TlAlBi2 (P4/mmm)

This crystal was built from TlInBi2 (P-4m2; itself made from InBi by substitution) by replacing In by Al.

We optimised the atoms and lattice with plane-wave PBE in Quantum ESPRESSO, keeping the symmetry. For comparison we relaxed it with the machine-learned potential PET-OMAD-S.

Computing times, on virtual CPUs of a shared server
Method | k-points | One run
PBE (Quantum ESPRESSO) | 8×8×8 | 2.1 min on 2 CPUs
rSCAN (GPAW) | 8×8×8 | not given
PET-OMAD-S | n/a | under 1 s on 1 CPU
One run is the wall time to compute the 4-atom cell from scratch, at fixed geometry with those k-points, plus any analysis of its bands, orbitals and charges, which differs between methods.

A machine-learned potential finds that this structure, once disturbed, distorts and gains at least 63 meV per atom. The density of states is a broadened average over interpolated bands, and can be 20% or more from the value at the Fermi level itself. In a related crystal, the mean Fermi velocity still moved on a denser k-mesh. The Fermi velocity is from interpolated bands, which at times puts it 10 to 20% too low. A review of the runs doubts the density of states and mean Fermi velocity, as the k-mesh, or the interpolation on it, may be too coarse.

data_TlAlBi2
_symmetry_space_group_name_H-M 'P4/mmm'
_symmetry_Int_Tables_number 123
_cell_length_a 4.848
_cell_length_b 4.848
_cell_length_c 4.967
_cell_angle_alpha 90
_cell_angle_beta 90
_cell_angle_gamma 90
loop_
_atom_site_label
_atom_site_fract_x
_atom_site_fract_y
_atom_site_fract_z
Al1 0 0 0
Tl1 0.5 0.5 0
Bi1 0 0.5 0.5

At 0 K, PET-OMAD-S finds it unstable, with imaginary vibration at the zone centre (down to 30i cm⁻¹). In PBE it is unstable against its elements.

Formation energy (eV/atom): PBE gives 0.192, PET-OMAD-S gives 0.149
Volume per atom (Å³): PBE gives 29.18, PET-OMAD-S gives 27.37
Bulk modulus (GPa): PET-OMAD-S gives 50
Density of states at E_F (states/eV per atom): PBE gives 0.44
Mean Fermi velocity (10⁵ m/s): PBE gives 6.6

It has no band gap in PBE, and the states at the Fermi level are mainly Bi p.